Relaxed structures: SiO2

In SiO2, one Si atom in 8 (site 2 of 4) was replaced by B, Al or Ga. All runs used one cell of 24 atoms, in which the atoms and the lattice relaxed.

B substituting for Si (site 2 of 4) in SiO2 (P1), 1 in 8, spin-polarized, relaxed in PBEsol (VASP):
24
Lattice="2.934 -3.509 -5.7607 -3.3812 3.3204 -5.7348 3.3465 6.9179 0.1284" pbc="T T T"
O -1.223 0.906 -9.868
Si 2.23 6.228 -9.921
Si -1.367 2.131 -8.84
O 3.29 5.662 -8.823
O 1.98 2.711 -8.043
O -0.434 1.956 -7.509
O 0.101 4.537 -7.496
Si 0.705 3.058 -7.088
O -0.129 9.406 -5.641
O 1.123 3.034 -5.538
O -0.527 2.006 -4.153
B 0.576 2.972 -4.193
O 4.132 2.259 -4.076
O 2.461 0.154 -3.926
O 0.071 4.3 -3.836
O 1.113 6.777 -3.828
Si 2.913 1.579 -3.26
O 1.616 2.562 -3.241
Si 1.654 8.192 -3.17
Si 0.4 5.594 -2.921
O 3.829 5.824 -2.487
O 1.417 5.254 -1.682
O 2.228 7.787 -1.69
Si 2.695 6.232 -1.413

Al substituting for Si (site 2 of 4) in SiO2 (P1), 1 in 8, spin-polarized, relaxed in PBEsol (VASP):
24
Lattice="3.1259 -3.5917 -6.0629 -3.4123 3.4844 -5.9911 3.3895 7.0967 0.0362" pbc="T T T"
Si 2.186 6.556 -10.439
O 3.437 6.09 -9.499
Si -1.43 2.237 -9.072
O 2.107 2.501 -8.669
O 0.472 4.449 -7.993
O 5.26 4.682 -8.035
O -0.322 1.925 -7.91
Si 0.95 2.921 -7.6
O 1.471 2.825 -6.105
O 6.095 3.193 -5.988
Al 0.829 2.944 -4.505
O 4.397 1.977 -4.393
O -0.672 2.068 -4.433
O 2.609 -0.071 -4.05
O 0.47 4.597 -4.128
O 0.921 7.195 -4.038
O 5.068 4.512 -3.908
Si 3.224 1.345 -3.456
Si 1.537 8.607 -3.469
O 2.002 2.386 -3.336
Si 0.478 5.873 -3.172
O 0.629 -0.701 -2.376
O 1.518 5.715 -1.915
Si 2.681 6.792 -1.513

Ga substituting for Si (site 2 of 4) in SiO2 (P1), 1 in 8, spin-polarized, relaxed in PBEsol (VASP):
24
Lattice="3.1954 -3.5901 -6.0545 -3.3761 3.4939 -5.9292 3.3745 7.0741 0.0014" pbc="T T T"
Si 2.255 6.568 -10.396
O 3.534 6.113 -9.487
Si -1.363 2.265 -8.976
O 2.146 2.463 -8.683
O 5.35 4.655 -8.094
O 0.614 4.441 -7.887
O -0.254 1.942 -7.814
Si 1.059 2.891 -7.541
O 1.683 2.734 -6.084
O 6.088 3.167 -6.019
O -0.687 1.994 -4.527
Ga 0.897 2.889 -4.461
O 4.429 1.983 -4.352
O 0.401 4.626 -4.246
O 0.831 7.21 -4.072
O 2.62 -0.021 -3.985
O 5.116 4.523 -3.939
Si 1.531 8.595 -3.52
Si 3.277 1.371 -3.378
O 2.087 2.44 -3.159
Si 0.441 5.859 -3.227
O 0.652 -0.727 -2.332
O 1.508 5.689 -2
Si 2.663 6.759 -1.559
